Relaxed structures: LaPd2GeSb

In LaPd2GeSb, every Pd atom was replaced by Ag or Au. Each began in the structure of LaPd2GeSb, and the atoms and the lattice relaxed within its symmetry.

LaPd2GeSb (P4/nmm), relaxed in PBEsol (VASP):
{"group": "P4/nmm", "origin": 2, "cell": {"a": 4.457, "c": 10.316}, "sites": [["Ge", "2b", 0.25, 0.75, 0.5], ["La", "2c", 0.25, 0.25, 0.7387], ["Pd", "2a", 0.25, 0.75, 0], ["Pd", "2c", 0.25, 0.25, 0.3901], ["Sb", "2c", 0.25, 0.25, 0.1389]]}

LaPd2GeSb (P4/nmm), relaxed in vdW-DF3-opt1 (Quantum ESPRESSO):
{"group": "P4/nmm", "origin": 2, "cell": {"a": 4.483, "c": 10.337}, "sites": [["Ge", "2b", 0.25, 0.75, 0.5], ["La", "2c", 0.25, 0.25, 0.7391], ["Pd", "2a", 0.25, 0.75, 0], ["Pd", "2c", 0.25, 0.25, 0.391], ["Sb", "2c", 0.25, 0.25, 0.1393]]}

LaPd2GeSb (P4/nmm), relaxed in WC (SIESTA):
{"group": "P4/nmm", "origin": 2, "cell": {"a": 4.489, "c": 10.363}, "sites": [["Ge", "2b", 0.25, 0.75, 0.5], ["La", "2c", 0.25, 0.25, 0.7397], ["Pd", "2a", 0.25, 0.75, 0], ["Pd", "2c", 0.25, 0.25, 0.3907], ["Sb", "2c", 0.25, 0.25, 0.1391]]}

LaAg2GeSb (P4/nmm), unstable to distortion according to a learned potential, relaxed in PBEsol (VASP):
{"group": "P4/nmm", "origin": 2, "cell": {"a": 4.468, "c": 11.234}, "sites": [["Ag", "2a", 0.25, 0.75, 0], ["Ag", "2c", 0.25, 0.25, 0.3831], ["Ge", "2b", 0.25, 0.75, 0.5], ["La", "2c", 0.25, 0.25, 0.7353], ["Sb", "2c", 0.25, 0.25, 0.1478]]}

LaAg2GeSb (P4/nmm), unstable to distortion according to a learned potential, relaxed in vdW-DF3-opt1 (Quantum ESPRESSO):
{"group": "P4/nmm", "origin": 2, "cell": {"a": 4.485, "c": 11.313}, "sites": [["Ag", "2a", 0.25, 0.75, 0], ["Ag", "2c", 0.25, 0.25, 0.3837], ["Ge", "2b", 0.25, 0.75, 0.5], ["La", "2c", 0.25, 0.25, 0.7349], ["Sb", "2c", 0.25, 0.25, 0.1487]]}

LaAu2GeSb (P4/nmm), unstable to distortion according to a learned potential, relaxed in PBEsol (VASP):
{"group": "P4/nmm", "origin": 2, "cell": {"a": 4.635, "c": 10.456}, "sites": [["Au", "2a", 0.25, 0.75, 0], ["Au", "2c", 0.25, 0.25, 0.3916], ["Ge", "2b", 0.25, 0.75, 0.5], ["La", "2c", 0.25, 0.25, 0.736], ["Sb", "2c", 0.25, 0.25, 0.14]]}

LaAu2GeSb (P4/nmm), unstable to distortion according to a learned potential, relaxed in vdW-DF3-opt1 (Quantum ESPRESSO):
{"group": "P4/nmm", "origin": 2, "cell": {"a": 4.668, "c": 10.49}, "sites": [["Au", "2a", 0.25, 0.75, 0], ["Au", "2c", 0.25, 0.25, 0.3928], ["Ge", "2b", 0.25, 0.75, 0.5], ["La", "2c", 0.25, 0.25, 0.7357], ["Sb", "2c", 0.25, 0.25, 0.1405]]}

LaAu2GeSb (P4/nmm), unstable to distortion according to a learned potential, relaxed in WC (SIESTA):
{"group": "P4/nmm", "origin": 2, "cell": {"a": 4.662, "c": 10.601}, "sites": [["Au", "2a", 0.25, 0.75, 0], ["Au", "2c", 0.25, 0.25, 0.3917], ["Ge", "2b", 0.25, 0.75, 0.5], ["La", "2c", 0.25, 0.25, 0.7367], ["Sb", "2c", 0.25, 0.25, 0.1411]]}

LaAu2GeSb (P4/nmm), held on the lattice of LaPd2GeSb, relaxed in r2SCAN (VASP):
{"group": "P4/nmm", "origin": 2, "cell": {"a": 4.501, "c": 10.411}, "sites": [["Au", "2a", 0.25, 0.75, 0], ["Au", "2c", 0.25, 0.25, 0.3899], ["Ge", "2b", 0.25, 0.75, 0.5], ["La", "2c", 0.25, 0.25, 0.7373], ["Sb", "2c", 0.25, 0.25, 0.1423]]}

LaAu2GeSb (P4/nmm), held on the lattice of LaPd2GeSb, relaxed in PBEsol (VASP):
{"group": "P4/nmm", "origin": 2, "cell": {"a": 4.457, "c": 10.316}, "sites": [["Au", "2a", 0.25, 0.75, 0], ["Au", "2c", 0.25, 0.25, 0.3891], ["Ge", "2b", 0.25, 0.75, 0.5], ["La", "2c", 0.25, 0.25, 0.7376], ["Sb", "2c", 0.25, 0.25, 0.1422]]}

LaAu2GeSb (P4/nmm), held on the lattice of LaPd2GeSb, relaxed in vdW-DF3-opt1 (Quantum ESPRESSO):
{"group": "P4/nmm", "origin": 2, "cell": {"a": 4.483, "c": 10.337}, "sites": [["Au", "2a", 0.25, 0.75, 0], ["Au", "2c", 0.25, 0.25, 0.3902], ["Ge", "2b", 0.25, 0.75, 0.5], ["La", "2c", 0.25, 0.25, 0.7374], ["Sb", "2c", 0.25, 0.25, 0.1427]]}
